Relaxed structures: NbWMo2Se8

Biaxial strain was applied to NbWMo2Se8 in the (010) plane. Positive strain is tensile. Indices refer to the conventional cell of the ordered crystal (Pmm2). The atoms and the rest of the lattice relaxed, so that the only stress is the imposed one.

NbWMo2Se8 (Pmm2), relaxed in PBE+D3(BJ) (GPAW):
{"group": "Pmm2", "cell": {"a": 3.314, "b": 12.58, "c": 5.744}, "sites": [["Mo", "1a", 0, 0, 0.3323], ["Mo", "1d", 0.5, 0.5, 0.1637], ["Nb", "1b", 0, 0.5, 0.6702], ["Se", "2g", 0, 0.1322, 0.6663], ["Se", "2g", 0, 0.3676, 0.3298], ["Se", "2h", 0.5, 0.1323, 0.1667], ["Se", "2h", 0.5, 0.3646, 0.8369], ["W", "1c", 0.5, 0, 0.8343]]}

NbWMo2Se8 (Pmm2), -1.5% biaxial strain in the (010) plane, relaxed in PBE+D3(BJ) (GPAW):
{"group": "Pmm2", "cell": {"a": 3.264, "b": 12.658, "c": 5.658}, "sites": [["Mo", "1a", 0, 0, 0.3323], ["Mo", "1d", 0.5, 0.5, 0.1635], ["Nb", "1b", 0, 0.5, 0.6705], ["Se", "2g", 0, 0.1328, 0.6662], ["Se", "2g", 0, 0.367, 0.33], ["Se", "2h", 0.5, 0.133, 0.1669], ["Se", "2h", 0.5, 0.3638, 0.8367], ["W", "1c", 0.5, 0, 0.8343]]}

NbWMo2Se8 (Pmm2), +1.5% biaxial strain in the (010) plane, relaxed in PBE+D3(BJ) (GPAW):
{"group": "Pmm2", "cell": {"a": 3.364, "b": 12.504, "c": 5.83}, "sites": [["Mo", "1a", 0, 0, 0.3321], ["Mo", "1d", 0.5, 0.5, 0.1638], ["Nb", "1b", 0, 0.5, 0.6702], ["Se", "2g", 0, 0.1315, 0.6665], ["Se", "2g", 0, 0.3683, 0.3296], ["Se", "2h", 0.5, 0.1317, 0.1664], ["Se", "2h", 0.5, 0.3653, 0.8372], ["W", "1c", 0.5, 0, 0.8343]]}

NbWMo2Se8 (Pmm2), +3% biaxial strain in the (010) plane, relaxed in PBE+D3(BJ) (GPAW):
{"group": "Pmm2", "cell": {"a": 3.414, "b": 12.418, "c": 5.916}, "sites": [["Mo", "1a", 0, 0, 0.3319], ["Mo", "1d", 0.5, 0.5, 0.1641], ["Nb", "1b", 0, 0.5, 0.6702], ["Se", "2g", 0, 0.1311, 0.6666], ["Se", "2g", 0, 0.3689, 0.3294], ["Se", "2h", 0.5, 0.1313, 0.1661], ["Se", "2h", 0.5, 0.366, 0.8376], ["W", "1c", 0.5, 0, 0.8343]]}

NbWMo2Se8 (Pmm2), +3% biaxial strain in the (010) plane, other dimensions held, relaxed in PBE+D3(BJ) (GPAW):
{"group": "Pmm2", "cell": {"a": 3.414, "b": 12.579, "c": 5.916}, "sites": [["Mo", "1a", 0, 0, 0.3321], ["Mo", "1d", 0.5, 0.5, 0.1638], ["Nb", "1b", 0, 0.5, 0.6702], ["Se", "2g", 0, 0.1296, 0.6668], ["Se", "2g", 0, 0.3703, 0.3293], ["Se", "2h", 0.5, 0.1298, 0.1662], ["Se", "2h", 0.5, 0.3674, 0.8374], ["W", "1c", 0.5, 0, 0.8344]]}
